Crystal record: WMoSeTe3 (Pm)

The starting structure is that of MoTe2 (P2_1/m), with 1/4 of the Te replaced by Se and 1/2 of the Mo replaced by W in one ordered arrangement.

How was it computed?
Structure relaxed by PBE+D3(BJ) in the program VASP.

Computing times, on virtual CPUs of a shared server
Method | k-points | One run
PBE+D3(BJ) (VASP) | 5×9×3 | 4.4 min on 2 CPUs
One run is the wall time to compute the 12-atom cell from scratch, at fixed geometry with those k-points, plus any analysis of its bands, orbitals and charges, which differs between methods.

The density of states is a broadened average over interpolated bands, and can be 20% or more from the value at the Fermi level itself.

What does the calculation predict?
Property | PBE+D3(BJ)
Formation energy (eV/atom) | −0.222
Volume per atom (Å³) | 23.34
Density of states within 0.4 eV of E_F (states/eV per atom) | 0.33

It has no band gap in PBE+D3(BJ), and the states at the Fermi level are mainly Mo d, Te p and W d.

Where are the atoms?
data_WMoSeTe3
_symmetry_space_group_name_H-M 'Pm'
_symmetry_Int_Tables_number 6
_cell_length_a 6.155
_cell_length_b 3.431
_cell_length_c 13.266
_cell_angle_alpha 90
_cell_angle_beta 90.16
_cell_angle_gamma 90
loop_
_atom_site_label
_atom_site_fract_x
_atom_site_fract_y
_atom_site_fract_z
Se1 0.0762 0 0.5987
Se2 0.9203 0.5 0.4013
Mo1 0.6914 0 0.5057
Mo2 0.8244 0.5 0.0088
Te1 0.5759 0.5 0.6544
Te2 0.4186 0 0.3455
Te3 0.5752 0 0.8915
Te4 0.4303 0.5 0.1084
Te5 0.0768 0.5 0.84
Te6 0.9287 0 0.1599
W1 0.3019 0.5 0.4945
W2 0.1803 0 0.9913